Y2ScGaN4 (Fmmm)

Y2ScGaN4 was modelled from Y2ScInN4 (Pmm2; itself made from ScN by substitution) by replacing In by Ga, then rearranging the Sc and Y atoms into a pattern of space group Fmmm.

How was it computed?
Structure relaxed by HSE06 in the program VASP. Relaxed separately: r2SCAN (VASP).

Computing times, on virtual CPUs of a shared Intel Xeon server
Method | k-points | One run
HSE06 (VASP) | 2×2×2 | 7.8 min on 12 CPUs
r2SCAN (VASP) | 5×5×5 | 2.5 min on 6 CPUs
LMBJ (VASP) | 5×5×5 | 30 min on 2 CPUs
RPA@r2SCAN (VASP) | n/a | 3.1 h on 16 CPUs
One run is the wall time to compute the 16-atom cell from scratch, at fixed geometry with those k-points, plus any analysis of its bands, orbitals and charges, which differs between methods. Semilocal runs correct the energies, forces and stresses of HSE06 (VASP) for a coarse k-mesh, and a single run's time leaves them out. The RPA's time for a cell covers about twenty starts of its program, on the primitive cell and several k-meshes, which count as one run.

A machine-learned potential finds that this structure, once disturbed, distorts and gains at least 11 meV per atom. The HSE06 k-mesh is coarse, which can put its gap about 0.1 eV off.

Where are the atoms?
The crystal is orthorhombic (Fmmm). Its primitive cell in POSCAR format:
Y2ScGaN4
1.0
-3.2726 4.7187 0
-3.2726 -4.7187 0
3.2726 0 6.4844
N Sc Y Ga
8 2 4 2
Direct
0.4916 0.9916 0.4832
0.9916 0.4916 0.4832
0.2293 0.7293 0.9832
0.7539 0.2539 0.9832
0.8824 0.8697 0.2521
0.3697 0.3824 0.2521
0.1008 0.1135 0.7144
0.6135 0.6008 0.7144
0.1195 0.6195 0.239
0.8638 0.3638 0.7275
0.6229 0.1229 0.2458
0.9916 0.9916 0.9832
0.4916 0.4916 0.9832
0.3603 0.8603 0.7207
0.2416 0.2416 0.4832
0.7416 0.7416 0.4832

What does the calculation predict?
Band gap (eV): HSE06 gives 1.62, r2SCAN gives 1.01
Formation energy (eV/atom): HSE06 gives −1.394, r2SCAN gives −1.499
Volume per atom (Å³): HSE06 gives 12.52, r2SCAN gives 12.66
Harmonic-mean hole mass (m_e): r2SCAN gives 0.38

In HSE06 the valence edge is mainly N p; the conduction edge is mainly Y d and Sc d. Local-orbital LDA in the program SIESTA disagrees on the band gap, giving 0.45 eV. PBEsol in the program VASP disagrees on the band gap, giving 0.48 eV.

What is known of its stability?
At 0 K, the machine-learned potential MACE-MPA-0 finds it unstable, with imaginary vibration at the zone centre (down to 221i cm⁻¹). In HSE06 another ordering, of space group Pmm2, lies 6 meV/atom lower. The RPA's numerical error is about 5 meV per atom in a crystal with a clear gap and 15 in one without, or at times three times that, so it doesn't resolve smaller differences. In RPA@r2SCAN (VASP), at the HSE06 geometry, this crystal's formation energy from the elements is −1.413 eV/atom, and another ordering, of space group Pmm2, lies 14 meV/atom lower.